ScZr4Tl5 (P4/mmm)

This crystal was derived from ScTi4In5 (P4/mmm) by replacing In by Tl, then replacing Ti by Zr.

How was it computed?
The geometry is from PBEsol (Quantum ESPRESSO, 45 Ry cutoff) under symmetry constraints. Single-point runs followed with r2SCAN (VASP). Values from the machine-learned potential PET-OMat-S follow a separate relaxation.

Computing times, on virtual CPUs of a shared Intel Xeon server
Method | k-points | One run
PBEsol (Quantum ESPRESSO) | 10×10×2 | 2.4 min on 8 CPUs
r2SCAN (VASP) | 10×10×2 | not given
PET-OMat-S | n/a | under 1 s on 1 CPU
One run is the wall time to compute the 10-atom cell from scratch, at fixed geometry with those k-points, plus any analysis of its bands, orbitals and charges, which differs between methods.

The density of states is a broadened average over interpolated bands, and can be 20% or more from the value at the Fermi level itself.

Where are the atoms?
The crystal is tetragonal, P4/mmm (No. 123), with a = 3.194 Å, c = 21.411 Å. Its sites are Sc 1a (0, 0, 0); Zr 2g (0, 0, 0.2000), 2g (0, 0, 0.3998); Tl 1d (1/2, 1/2, 1/2), 2h (1/2, 1/2, 0.0989), 2h (1/2, 1/2, 0.2998).

What is known of its stability?
At 0 K, PET-OMat-S finds no imaginary vibration in a supercell of 40 atoms.

What does the calculation predict?
Property | PBEsol | PET-OMat-S | r2SCAN
Formation energy (eV/atom) | −0.217 | −0.113 | n/a
Volume per atom (Å³) | 21.84 | 22.99 | n/a
Bulk modulus (GPa) | n/a | 79 | n/a
Density of states at E_F (states/eV per atom) | 0.76 | n/a | 0.66

It has no band gap in PBEsol, and the states at the Fermi level are mainly Zr d and Sc d.